Crystal record: Mg4CuBi2Sb3 (Pm)

This crystal was derived from Mg4AuBi2Sb3 (Pm; itself made from CaMg2Bi2 by substitution) by replacing Au by Cu.

PBE: plane-wave DFT (VASP), gave the structure
PET-OMAD-S: machine-learned potential, relaxed for itself

Computing times, on virtual CPUs of a shared server
Method | k-points | One run
PBE (VASP) | 5×7×4 | 6.4 min on 2 CPUs
revTPSS (VASP) | 5×7×4 | 9.5 min on 4 CPUs
PET-OMAD-S | n/a | under 1 s on 1 CPU
One run is the wall time to compute the 10-atom cell from scratch, at fixed geometry with those k-points, plus any analysis of its bands, orbitals and charges, which differs between methods.

The crystal is monoclinic (Pm). Its primitive cell in POSCAR format:
Mg4CuBi2Sb3
1.0
7.4528 0 -0.0484
0 4.6758 0
-0.6796 0 8.6053
Mg Sb Cu Bi
4 3 1 2
Direct
0.6132 0.5 0.8224
0.3381 0 0.6475
0.6829 0 0.3209
0.3895 0.5 0.1332
0.0283 0 0.0097
0.7378 0 0.6475
0.2243 0.5 0.8107
0.9031 0.5 0.6693
0.8003 0.5 0.1369
0.2825 0 0.3019

Property | PBE | PET-OMAD-S
Formation energy (eV/atom) | −0.064 | −0.045
Volume per atom (Å³) | 29.97 | 28.74
Bulk modulus (GPa) | n/a | 32

It has no band gap in PBE.

At 0 K, PET-OMAD-S finds a vibration that is very soft or unstable.